Relaxed structures: CsKO8BrCl

In CsKO8BrCl, every K atom was replaced by Li, Na or Rb. Each began in the structure of CsKO8BrCl, and the atoms and the lattice relaxed within its symmetry.

CsKO8BrCl (R3m), relaxed in PBEsol (VASP):
{"group": "R3m", "cell": {"a": 5.837, "c": 21.793}, "sites": [["Br", "3a", 0, 0, 0.7661], ["Cl", "3a", 0, 0, 0.2342], ["Cs", "3a", 0, 0, 0.9966], ["K", "3a", 0, 0, 0.5027], ["O", "3a", 0, 0, 0.1674], ["O", "3a", 0, 0, 0.8413], ["O", "9b", 0.0619, 0.531, 0.9236], ["O", "9b", 0.1807, 0.3614, 0.407]]}

CsKO8BrCl (R3m), relaxed in r2SCAN (VASP):
{"group": "R3m", "cell": {"a": 5.834, "c": 21.614}, "sites": [["Br", "3a", 0, 0, 0.7664], ["Cl", "3a", 0, 0, 0.2337], ["Cs", "3a", 0, 0, 0.997], ["K", "3a", 0, 0, 0.5028], ["O", "3a", 0, 0, 0.1668], ["O", "3a", 0, 0, 0.8419], ["O", "9b", 0.0638, 0.5319, 0.9231], ["O", "9b", 0.1815, 0.3629, 0.4073]]}

CsKO8BrCl (R3m), relaxed in LDA (GPAW):
{"group": "R3m", "cell": {"a": 5.644, "c": 20.819}, "sites": [["Br", "3a", 0, 0, 0.7655], ["Cl", "3a", 0, 0, 0.2346], ["Cs", "3a", 0, 0, 0.9967], ["K", "3a", 0, 0, 0.5031], ["O", "3a", 0, 0, 0.1648], ["O", "3a", 0, 0, 0.8447], ["O", "9b", 0.0536, 0.5268, 0.925], ["O", "9b", 0.1751, 0.3502, 0.4052]]}

CsKO8BrCl (R3m), relaxed in vdW-DF (SIESTA):
{"group": "R3m", "cell": {"a": 5.91, "c": 22.18}, "sites": [["Br", "3a", 0, 0, 0.7651], ["Cl", "3a", 0, 0, 0.2352], ["Cs", "3a", 0, 0, 0.9966], ["K", "3a", 0, 0, 0.5026], ["O", "3a", 0, 0, 0.1672], ["O", "3a", 0, 0, 0.8415], ["O", "9b", 0.0559, 0.5279, 0.9252], ["O", "9b", 0.1777, 0.3554, 0.4054]]}

CsLiO8BrCl (R3m), unstable to distortion according to a learned potential, relaxed in PBEsol (VASP):
{"group": "R3m", "cell": {"a": 5.57, "c": 20.836}, "sites": [["Br", "3a", 0, 0, 0.7809], ["Cl", "3a", 0, 0, 0.224], ["Cs", "3a", 0, 0, 0.9988], ["Li", "3a", 0, 0, 0.4831], ["O", "3a", 0, 0, 0.1541], ["O", "3a", 0, 0, 0.8584], ["O", "9b", 0.0477, 0.5238, 0.9138], ["O", "9b", 0.1733, 0.3466, 0.4198]]}

CsLiO8BrCl (R3m), unstable to distortion according to a learned potential, relaxed in r2SCAN (VASP):
{"group": "R3m", "cell": {"a": 5.557, "c": 20.897}, "sites": [["Br", "3a", 0, 0, 0.2185], ["Cl", "3a", 0, 0, 0.7771], ["Cs", "3a", 0, 0, 0.0005], ["Li", "3a", 0, 0, 0.5159], ["O", "3a", 0, 0, 0.1417], ["O", "3a", 0, 0, 0.8463], ["O", "9b", 0.014, 0.507, 0.9124], ["O", "9b", 0.1911, 0.3822, 0.4209]]}

CsLiO8BrCl (R3m), unstable to distortion according to a learned potential, relaxed in LDA (GPAW):
{"group": "R3m", "cell": {"a": 5.404, "c": 20.178}, "sites": [["Br", "3a", 0, 0, 0.7797], ["Cl", "3a", 0, 0, 0.2223], ["Cs", "3a", 0, 0, 0.0002], ["Li", "3a", 0, 0, 0.4934], ["O", "3a", 0, 0, 0.1505], ["O", "3a", 0, 0, 0.8601], ["O", "9b", 0.0393, 0.5197, 0.9128], ["O", "9b", 0.1672, 0.3344, 0.4185]]}

CsNaO8BrCl (R3m), relaxed in PBEsol (VASP):
{"group": "R3m", "cell": {"a": 5.694, "c": 20.813}, "sites": [["Br", "3a", 0, 0, 0.2256], ["Cl", "3a", 0, 0, 0.7746], ["Cs", "3a", 0, 0, 0.0007], ["Na", "3a", 0, 0, 0.4979], ["O", "3a", 0, 0, 0.1472], ["O", "3a", 0, 0, 0.8443], ["O", "9b", 0.0197, 0.5098, 0.919], ["O", "9b", 0.194, 0.3879, 0.4175]]}

CsNaO8BrCl (R3m), relaxed in r2SCAN (VASP):
{"group": "R3m", "cell": {"a": 5.662, "c": 20.878}, "sites": [["Br", "3a", 0, 0, 0.2248], ["Cl", "3a", 0, 0, 0.7755], ["Cs", "3a", 0, 0, 0.0005], ["Na", "3a", 0, 0, 0.4975], ["O", "3a", 0, 0, 0.1472], ["O", "3a", 0, 0, 0.8445], ["O", "9b", 0.0194, 0.5097, 0.9179], ["O", "9b", 0.1941, 0.3882, 0.4188]]}

CsNaO8BrCl (R3m), relaxed in LDA (GPAW):
{"group": "R3m", "cell": {"a": 5.507, "c": 20.177}, "sites": [["Br", "3a", 0, 0, 0.7734], ["Cl", "3a", 0, 0, 0.2263], ["Cs", "3a", 0, 0, 0.9993], ["Na", "3a", 0, 0, 0.5029], ["O", "3a", 0, 0, 0.1544], ["O", "3a", 0, 0, 0.8545], ["O", "9b", 0.0458, 0.5229, 0.9172], ["O", "9b", 0.1705, 0.3411, 0.4125]]}

CsRbO8BrCl (R3m), relaxed in PBEsol (VASP):
{"group": "R3m", "cell": {"a": 5.808, "c": 23.402}, "sites": [["Br", "3a", 0, 0, 0.7604], ["Cl", "3a", 0, 0, 0.2398], ["Cs", "3a", 0, 0, 0.9965], ["O", "3a", 0, 0, 0.1777], ["O", "3a", 0, 0, 0.8306], ["O", "9b", 0.0604, 0.5302, 0.9276], ["O", "9b", 0.1798, 0.3595, 0.4032], ["Rb", "3a", 0, 0, 0.5024]]}

CsRbO8BrCl (R3m), relaxed in r2SCAN (VASP):
{"group": "R3m", "cell": {"a": 5.843, "c": 22.906}, "sites": [["Br", "3a", 0, 0, 0.2389], ["Cl", "3a", 0, 0, 0.7608], ["Cs", "3a", 0, 0, 0.0037], ["O", "3a", 0, 0, 0.1675], ["O", "3a", 0, 0, 0.824], ["O", "9b", 0.0299, 0.515, 0.9298], ["O", "9b", 0.1987, 0.3974, 0.4061], ["Rb", "3a", 0, 0, 0.4975]]}

CsRbO8BrCl (R3m), relaxed in LDA (GPAW):
{"group": "R3m", "cell": {"a": 5.627, "c": 22.218}, "sites": [["Br", "3a", 0, 0, 0.76], ["Cl", "3a", 0, 0, 0.2403], ["Cs", "3a", 0, 0, 0.9958], ["O", "3a", 0, 0, 0.1749], ["O", "3a", 0, 0, 0.8343], ["O", "9b", 0.0526, 0.5263, 0.9292], ["O", "9b", 0.1745, 0.349, 0.4014], ["Rb", "3a", 0, 0, 0.5027]]}

CsRbO8BrCl (R3m), relaxed in vdW-DF (SIESTA):
{"group": "R3m", "cell": {"a": 5.928, "c": 23.272}, "sites": [["Br", "3a", 0, 0, 0.2399], ["Cl", "3a", 0, 0, 0.7597], ["Cs", "3a", 0, 0, 0.0045], ["O", "3a", 0, 0, 0.1668], ["O", "3a", 0, 0, 0.8245], ["O", "9b", 0.0228, 0.5114, 0.9316], ["O", "9b", 0.195, 0.39, 0.4041], ["Rb", "3a", 0, 0, 0.4974]]}
